Computed properties of W2PtNi (Pmmm)

W2PtNi was derived from W2CoNi (Pmmm; itself made from NiFe by substitution) by replacing Co by Pt.

Method
PBE: plane-wave DFT (VASP), gave the structure
PET-OMat-S: machine-learned potential, relaxed for itself

Computing times, on virtual CPUs of a shared server
Method | k-points | One run
PBE (VASP) | 15×11×8 | 98 s on 1 CPU
revTPSS (VASP) | 15×11×8 | 4.3 min on 2 CPUs
PET-OMat-S | n/a | under 1 s on 1 CPU
One run is the wall time to compute the 4-atom cell from scratch, at fixed geometry with those k-points, plus any analysis of its bands, orbitals and charges, which differs between methods.

The properties listed below are for a state with no moment on Ni. The plasma energy is the unscreened one, from the bands' slopes on the Fermi surface, which was sampled on a fine grid of its own, and not on the k-mesh. It is not the plasmon's energy, which is shifted by transitions between bands. Among metals that have been measured, Drude fits to optical data mostly come within 10% of such values for simple and noble metals. They are up to about 40% lower for transition metals and their compounds, and lower still for strongly correlated ones. The mean over directions is a root mean square. Spin-orbit coupling can matter with Pt and W: in tests on metals with 5d elements, it lowered the plasma energy by 5% typically and 17% at most. The product ρλ of resistivity and mean free path follows from the Fermi surface alone, which was sampled on a fine grid of its own, and not on the k-mesh. It assumes one mean free path λ for all electrons, and gives neither ρ nor λ by itself. The smaller it is, the less resistivity a thin film's or wire's surfaces add. As a guide to real films it is rough: among metals that have been measured, fits to resistivity against thickness match it for some, and are larger for most, at times tenfold. The mean over directions is a harmonic one. Spin-orbit coupling can matter with Pt and W: in tests on W and Pt, it raised ρλ by 10 to 25%.

Properties
Property | Method and value
Formation energy (eV/atom) | PBE gives −0.064, PET-OMat-S gives −0.056
Volume per atom (Å³) | PBE gives 14.59, PET-OMat-S gives 14.59
Drude plasma energy (mean over directions), in eV | PBE gives 5.05
Resistivity times mean free path, ρλ (mean over directions), in 10⁻¹⁶ Ω m² | PBE gives 9.57

It has no band gap in PBE, and the states at the Fermi level are mainly W d and Ni d.

Stability
At 0 K, PBE finds no imaginary vibration at the zone centre.

Structure
Orthorhombic, Pmmm (No. 47), with a = 2.699 Å, b = 4.009 Å, c = 5.395 Å
Pt 1h (1/2, 1/2, 1/2)
Ni 1f (1/2, 1/2, 0)
W 2q (0, 0, 0.237)